Relaxed structures: CaGe4O9

Biaxial strain was applied to CaGe4O9 in the (010) plane. Positive strain is tensile. Indices refer to the conventional cell of the ordered crystal (C2). The atoms and the rest of the lattice relaxed, so that the only stress is the imposed one.

CaGe4O9 (C2), relaxed in PBEsol (VASP):
{"group": "C2", "cell": {"a": 7.206, "b": 11.05, "c": 4.746, "beta": 116.29}, "sites": [["Ca", "2a", 0, 0.9988, 0], ["Ge", "2a", 0, 0.6844, 0], ["Ge", "2b", 0, 0.5133, 0.5], ["Ge", "4c", 0.2258, 0.2857, 0.317], ["O", "2a", 0, 0.2274, 0], ["O", "4c", 0.1043, 0.8169, 0.8482], ["O", "4c", 0.1483, 0.5688, 0.884], ["O", "4c", 0.2035, 0.4199, 0.4986], ["O", "4c", 0.2174, 0.668, 0.4094]]}

CaGe4O9 (C2), -1% biaxial strain in the (010) plane, relaxed in r2SCAN (VASP):
{"group": "C2", "cell": {"a": 7.146, "b": 11.231, "c": 4.68, "beta": 116.13}, "sites": [["Ca", "2a", 0, 0.9992, 0], ["Ge", "2a", 0, 0.6849, 0], ["Ge", "2b", 0, 0.5086, 0.5], ["Ge", "4c", 0.2254, 0.2845, 0.3206], ["O", "2a", 0, 0.2285, 0], ["O", "4c", 0.1026, 0.8146, 0.8437], ["O", "4c", 0.1454, 0.5707, 0.8762], ["O", "4c", 0.2031, 0.4197, 0.4926], ["O", "4c", 0.2255, 0.6712, 0.4017]]}

CaGe4O9 (C2), -1% biaxial strain in the (010) plane, relaxed in PBEsol (VASP):
{"group": "C2", "cell": {"a": 7.134, "b": 11.169, "c": 4.699, "beta": 116.29}, "sites": [["Ca", "2a", 0, 0.9988, 0], ["Ge", "2a", 0, 0.6846, 0], ["Ge", "2b", 0, 0.5115, 0.5], ["Ge", "4c", 0.2263, 0.2853, 0.321], ["O", "2a", 0, 0.2279, 0], ["O", "4c", 0.1016, 0.816, 0.844], ["O", "4c", 0.1488, 0.5697, 0.8822], ["O", "4c", 0.2052, 0.4203, 0.498], ["O", "4c", 0.2231, 0.6686, 0.4063]]}

CaGe4O9 (C2), -0.5% biaxial strain in the (010) plane, relaxed in r2SCAN (VASP):
{"group": "C2", "cell": {"a": 7.182, "b": 11.177, "c": 4.703, "beta": 116.13}, "sites": [["Ca", "2a", 0, 0.9992, 0], ["Ge", "2a", 0, 0.685, 0], ["Ge", "2b", 0, 0.5091, 0.5], ["Ge", "4c", 0.2252, 0.2845, 0.319], ["O", "2a", 0, 0.2282, 0], ["O", "4c", 0.1038, 0.8149, 0.8453], ["O", "4c", 0.145, 0.5705, 0.8764], ["O", "4c", 0.2024, 0.4196, 0.4925], ["O", "4c", 0.2233, 0.6711, 0.4024]]}

CaGe4O9 (C2), -0.5% biaxial strain in the (010) plane, relaxed in PBEsol (VASP):
{"group": "C2", "cell": {"a": 7.17, "b": 11.109, "c": 4.723, "beta": 116.29}, "sites": [["Ca", "2a", 0, 0.9988, 0], ["Ge", "2a", 0, 0.6845, 0], ["Ge", "2b", 0, 0.5124, 0.5], ["Ge", "4c", 0.226, 0.2855, 0.319], ["O", "2a", 0, 0.2276, 0], ["O", "4c", 0.1029, 0.8164, 0.846], ["O", "4c", 0.1485, 0.5693, 0.883], ["O", "4c", 0.2043, 0.4201, 0.4983], ["O", "4c", 0.2203, 0.6683, 0.4078]]}

CaGe4O9 (C2), +0.5% biaxial strain in the (010) plane, relaxed in r2SCAN (VASP):
{"group": "C2", "cell": {"a": 7.254, "b": 11.07, "c": 4.751, "beta": 116.13}, "sites": [["Ca", "2a", 0, 0.999, 0], ["Ge", "2a", 0, 0.6848, 0], ["Ge", "2b", 0, 0.5104, 0.5], ["Ge", "4c", 0.2248, 0.2848, 0.3157], ["O", "2a", 0, 0.228, 0], ["O", "4c", 0.1061, 0.8156, 0.8486], ["O", "4c", 0.1443, 0.5698, 0.8774], ["O", "4c", 0.2008, 0.4194, 0.4927], ["O", "4c", 0.2186, 0.6707, 0.4046]]}

CaGe4O9 (C2), +0.5% biaxial strain in the (010) plane, relaxed in PBEsol (VASP):
{"group": "C2", "cell": {"a": 7.242, "b": 10.992, "c": 4.77, "beta": 116.29}, "sites": [["Ca", "2a", 0, 0.9988, 0], ["Ge", "2a", 0, 0.6843, 0], ["Ge", "2b", 0, 0.5143, 0.5], ["Ge", "4c", 0.2256, 0.286, 0.3149], ["O", "2a", 0, 0.2272, 0], ["O", "4c", 0.1057, 0.8172, 0.8505], ["O", "4c", 0.148, 0.5683, 0.8851], ["O", "4c", 0.2026, 0.4198, 0.4988], ["O", "4c", 0.2143, 0.6676, 0.4112]]}

CaGe4O9 (C2), +1% biaxial strain in the (010) plane, relaxed in r2SCAN (VASP):
{"group": "C2", "cell": {"a": 7.29, "b": 11.019, "c": 4.774, "beta": 116.13}, "sites": [["Ca", "2a", 0, 0.9989, 0], ["Ge", "2a", 0, 0.6847, 0], ["Ge", "2b", 0, 0.5111, 0.5], ["Ge", "4c", 0.2246, 0.285, 0.314], ["O", "2a", 0, 0.2279, 0], ["O", "4c", 0.1074, 0.8159, 0.8506], ["O", "4c", 0.1439, 0.5693, 0.8781], ["O", "4c", 0.2, 0.4193, 0.4927], ["O", "4c", 0.216, 0.6705, 0.406]]}

CaGe4O9 (C2), +1% biaxial strain in the (010) plane, relaxed in PBEsol (VASP):
{"group": "C2", "cell": {"a": 7.278, "b": 10.927, "c": 4.794, "beta": 116.29}, "sites": [["Ca", "2a", 0, 0.9989, 0], ["Ge", "2a", 0, 0.684, 0], ["Ge", "2b", 0, 0.516, 0.5], ["Ge", "4c", 0.2253, 0.2866, 0.3126], ["O", "2a", 0, 0.2272, 0], ["O", "4c", 0.1071, 0.8176, 0.8532], ["O", "4c", 0.148, 0.5675, 0.8872], ["O", "4c", 0.2016, 0.4195, 0.4996], ["O", "4c", 0.2103, 0.6671, 0.414]]}

CaGe4O9 (C2), +1% biaxial strain in the (010) plane, other dimensions held, relaxed in r2SCAN (VASP):
{"group": "C2", "cell": {"a": 7.29, "b": 11.123, "c": 4.774, "beta": 116.13}, "sites": [["Ca", "2a", 0, 0.9979, 0], ["Ge", "2a", 0, 0.685, 0], ["Ge", "2b", 0, 0.5096, 0.5], ["Ge", "4c", 0.2245, 0.2845, 0.3153], ["O", "2a", 0, 0.228, 0], ["O", "4c", 0.107, 0.8152, 0.8488], ["O", "4c", 0.1429, 0.5702, 0.8746], ["O", "4c", 0.1999, 0.4192, 0.4909], ["O", "4c", 0.2185, 0.6719, 0.4031]]}

CaGe4O9 (C2), +1% biaxial strain in the (010) plane, other dimensions held, relaxed in PBEsol (VASP):
{"group": "C2", "cell": {"a": 7.278, "b": 11.05, "c": 4.794, "beta": 116.29}, "sites": [["Ca", "2a", 0, 0.9977, 0], ["Ge", "2a", 0, 0.6845, 0], ["Ge", "2b", 0, 0.5133, 0.5], ["Ge", "4c", 0.2252, 0.2857, 0.3146], ["O", "2a", 0, 0.2273, 0], ["O", "4c", 0.1065, 0.8169, 0.8506], ["O", "4c", 0.1466, 0.5689, 0.8819], ["O", "4c", 0.2018, 0.4196, 0.4968], ["O", "4c", 0.2146, 0.6689, 0.4095]]}
